Relaxed structures: BaRu2O6

Films of BaRu2O6 with (100) faces were cut to different thicknesses. Each has the bulk's composition, and bare surfaces. Indices refer to the conventional cell of the ordered crystal (Pbam). The in-plane lattice was held at the bulk's, and all atoms relaxed.

BaRu2O6 (Pbam), relaxed in PBEsol:
{"group": "Pbam", "cell": {"a": 6.0, "b": 10.118, "c": 3.746}, "sites": [["Ba", "2a", 0, 0, 0], ["O", "4g", 0.0819, 0.3531, 0], ["O", "4h", 0.1167, 0.7985, 0.5], ["O", "4h", 0.193, 0.5369, 0.5], ["Ru", "4h", 0.0772, 0.3551, 0.5]]}

BaRu2O6 (Pbam), relaxed in r2SCAN+D3(BJ)-ATM:
{"group": "Pbam", "cell": {"a": 6.048, "b": 10.094, "c": 3.76}, "sites": [["Ba", "2a", 0, 0, 0], ["O", "4g", 0.0809, 0.3525, 0], ["O", "4h", 0.1204, 0.797, 0.5], ["O", "4h", 0.1927, 0.5364, 0.5], ["Ru", "4h", 0.0772, 0.355, 0.5]]}

The (100) surface of BaRu2O6 (Pbam), 6.0 Å film, relaxed in r2SCAN:
18
Lattice="10.1359 0 0 0 3.7647 0 0 0 18.3155" pbc="T T F"
O 5.422 1.882 6.757
O 8.19 1.882 7.183
O 3.489 0 7.264
Ru 3.667 1.882 7.434
Ba 9.979 0 7.639
O 1.833 1.882 8.176
Ru 6.679 1.882 8.179
O 6.699 0 8.28
O 4.722 1.882 8.989
O 9.789 1.882 9.326
O 1.631 0 10.036
Ru 1.611 1.882 10.137
O 6.901 1.882 10.14
Ba 4.911 0 10.677
Ru 8.735 1.882 10.881
O 8.557 0 11.052
O 3.122 1.882 11.132
O 0.354 1.882 11.559

The (100) surface of BaRu2O6 (Pbam), 6.0 Å film, relaxed in PBEsol:
18
Lattice="10.1182 0 0 0 3.7457 0 0 0 18.3155" pbc="T T F"
O 5.423 1.873 6.788
O 8.186 1.873 7.227
O 3.495 0 7.27
Ru 3.661 1.873 7.453
Ba 9.945 0 7.639
O 1.816 1.873 8.126
Ru 6.664 1.873 8.221
O 6.681 0 8.327
O 4.719 1.873 9.008
O 9.778 1.873 9.308
O 1.622 0 9.989
Ru 1.605 1.873 10.094
O 6.875 1.873 10.19
Ba 4.886 0 10.677
Ru 8.72 1.873 10.863
O 8.554 0 11.045
O 3.127 1.873 11.088
O 0.364 1.873 11.528

The (100) surface of BaRu2O6 (Pbam), 6.0 Å film, relaxed in r2SCAN+D3(BJ)-ATM:
18
Lattice="10.0946 0 0 0 3.7599 0 0 0 18.3155" pbc="T T F"
O 5.402 1.88 6.751
O 8.162 1.88 7.177
O 3.463 0 7.252
Ru 3.65 1.88 7.426
Ba 9.943 0 7.638
O 1.82 1.88 8.175
Ru 6.656 1.88 8.179
O 6.678 0 8.281
O 4.7 1.88 8.982
O 9.747 1.88 9.334
O 1.631 0 10.034
Ru 1.608 1.88 10.137
O 6.867 1.88 10.141
Ba 4.895 0 10.677
Ru 8.697 1.88 10.89
O 8.51 0 11.064
O 3.115 1.88 11.139
O 0.355 1.88 11.564

The (100) surface of BaRu2O6 (Pbam), 9.0 Å film, relaxed in r2SCAN:
27
Lattice="10.1359 0 0 0 3.7647 0 0 0 21.3154" pbc="T T F"
O 5.454 1.882 6.626
O 3.374 0 6.838
O 8.279 1.882 7.161
Ru 3.706 1.882 7.307
Ba 10.094 0 7.731
O 6.72 0 8.141
Ru 6.713 1.882 8.073
O 2.062 1.882 8.317
O 4.763 1.882 8.816
O 9.787 1.882 9.433
O 6.946 1.882 10.01
O 1.485 0 10.252
Ru 1.471 1.882 10.269
Ba 5.068 0 10.658
Ru 8.665 1.882 11.046
O 8.651 0 11.064
O 3.19 1.882 11.306
O 0.349 1.882 11.883
O 5.373 1.882 12.5
O 8.074 1.882 12.999
O 3.415 0 13.174
Ru 3.422 1.882 13.242
Ba 0.042 0 13.584
Ru 6.43 1.882 14.009
O 1.857 1.882 14.155
O 6.762 0 14.477
O 4.682 1.882 14.69

The (100) surface of BaRu2O6 (Pbam), 9.0 Å film, relaxed in PBEsol:
27
Lattice="10.1182 0 0 0 3.7457 0 0 0 21.3154" pbc="T T F"
O 5.454 1.873 6.652
O 3.379 0 6.855
O 8.294 1.873 7.215
Ru 3.705 1.873 7.316
Ba 10.046 0 7.776
Ru 6.7 1.873 8.102
O 6.711 0 8.18
O 2.075 1.873 8.348
O 4.77 1.873 8.829
O 9.763 1.873 9.456
O 6.929 1.873 10.06
O 1.484 0 10.242
Ru 1.483 1.873 10.258
Ba 5.059 0 10.658
O 8.634 0 11.074
Ru 8.635 1.873 11.057
O 3.189 1.873 11.255
O 0.356 1.873 11.86
O 5.348 1.873 12.486
O 8.043 1.873 12.967
O 3.407 0 13.135
Ru 3.418 1.873 13.214
Ba 0.072 0 13.539
Ru 6.414 1.873 13.999
O 1.824 1.873 14.101
O 6.74 0 14.46
O 4.665 1.873 14.663

The (100) surface of BaRu2O6 (Pbam), 9.0 Å film, relaxed in r2SCAN+D3(BJ)-ATM:
27
Lattice="10.0946 0 0 0 3.7599 0 0 0 21.3154" pbc="T T F"
O 5.436 1.88 6.624
O 3.353 0 6.836
O 8.251 1.88 7.156
Ru 3.689 1.88 7.304
Ba 10.062 0 7.727
O 6.7 0 8.146
Ru 6.692 1.88 8.076
O 2.047 1.88 8.313
O 4.741 1.88 8.815
O 9.743 1.88 9.432
O 6.915 1.88 10.013
O 1.481 0 10.249
Ru 1.466 1.88 10.268
Ba 5.047 0 10.658
Ru 8.628 1.88 11.048
O 8.614 0 11.066
O 3.18 1.88 11.302
O 0.352 1.88 11.883
O 5.354 1.88 12.501
O 8.048 1.88 13.002
O 3.395 0 13.169
Ru 3.403 1.88 13.239
Ba 0.033 0 13.588
Ru 6.406 1.88 14.012
O 1.843 1.88 14.159
O 6.741 0 14.479
O 4.659 1.88 14.691

The (100) surface of BaRu2O6 (Pbam), 12.0 Å film, relaxed in r2SCAN:
36
Lattice="10.1359 0 0 0 3.7647 0 0 0 24.3153" pbc="T T F"
O 5.411 1.882 6.626
O 3.327 0 6.827
O 8.237 1.882 7.154
Ru 3.674 1.882 7.281
Ba 10.023 0 7.708
O 6.667 0 8.137
Ru 6.669 1.882 8.076
O 1.971 1.882 8.253
O 4.694 1.882 8.827
O 9.787 1.882 9.462
O 6.968 1.882 9.962
O 1.533 0 10.13
Ru 1.511 1.882 10.176
Ba 5.133 0 10.706
O 8.653 0 11.063
Ru 8.685 1.882 11.064
O 2.976 1.882 11.41
O 0.372 1.882 11.795
O 5.44 1.882 12.52
O 8.044 1.882 12.906
O 3.585 0 13.253
Ru 3.617 1.882 13.252
Ba 0.065 0 13.609
Ru 6.579 1.882 14.139
O 6.601 0 14.186
O 1.9 1.882 14.353
O 4.719 1.882 14.853
O 9.762 1.882 15.488
O 7.039 1.882 16.063
O 1.599 0 16.179
Ru 1.601 1.882 16.24
Ba 4.955 0 16.607
Ru 8.742 1.882 17.034
O 3.169 1.882 17.161
O 8.395 0 17.488
O 0.343 1.882 17.689

The (100) surface of BaRu2O6 (Pbam), 12.0 Å film, relaxed in PBEsol:
36
Lattice="10.1182 0 0 0 3.7457 0 0 0 24.3153" pbc="T T F"
O 5.412 1.873 6.663
O 3.34 0 6.843
O 8.243 1.873 7.212
Ru 3.671 1.873 7.298
Ba 9.98 0 7.758
Ru 6.654 1.873 8.12
O 6.653 0 8.186
O 1.992 1.873 8.282
O 4.698 1.873 8.846
O 9.757 1.873 9.48
O 6.945 1.873 10.021
O 1.512 0 10.139
Ru 1.496 1.873 10.188
Ba 5.115 0 10.718
O 8.635 0 11.081
Ru 8.657 1.873 11.081
O 2.987 1.873 11.396
O 0.375 1.873 11.805
O 5.434 1.873 12.511
O 8.046 1.873 12.919
O 3.576 0 13.234
Ru 3.598 1.873 13.234
Ba 0.056 0 13.598
Ru 6.555 1.873 14.127
O 6.571 0 14.176
O 1.886 1.873 14.294
O 4.698 1.873 14.835
O 9.757 1.873 15.469
O 7.051 1.873 16.034
O 1.594 0 16.13
Ru 1.595 1.873 16.195
Ba 4.921 0 16.558
Ru 8.73 1.873 17.017
O 3.184 1.873 17.104
O 8.399 0 17.472
O 0.353 1.873 17.653

The (100) surface of BaRu2O6 (Pbam), 12.0 Å film, relaxed in r2SCAN+D3(BJ)-ATM:
36
Lattice="10.0946 0 0 0 3.7599 0 0 0 24.3153" pbc="T T F"
O 5.393 1.88 6.625
O 3.306 0 6.823
O 8.207 1.88 7.153
Ru 3.656 1.88 7.277
Ba 9.989 0 7.707
O 6.644 0 8.144
Ru 6.645 1.88 8.081
O 1.956 1.88 8.248
O 4.67 1.88 8.825
O 9.742 1.88 9.463
O 6.934 1.88 9.968
O 1.531 0 10.127
Ru 1.507 1.88 10.173
Ba 5.105 0 10.708
O 8.616 0 11.067
Ru 8.647 1.88 11.067
O 2.972 1.88 11.403
O 0.377 1.88 11.795
O 5.424 1.88 12.52
O 8.02 1.88 12.912
O 3.568 0 13.248
Ru 3.6 1.88 13.248
Ba 0.057 0 13.607
Ru 6.554 1.88 14.142
O 6.579 0 14.189
O 1.887 1.88 14.347
O 4.695 1.88 14.852
O 9.718 1.88 15.49
O 7.003 1.88 16.067
O 1.597 0 16.171
Ru 1.598 1.88 16.234
Ba 4.942 0 16.609
Ru 8.703 1.88 17.038
O 3.16 1.88 17.162
O 8.354 0 17.492
O 0.345 1.88 17.69
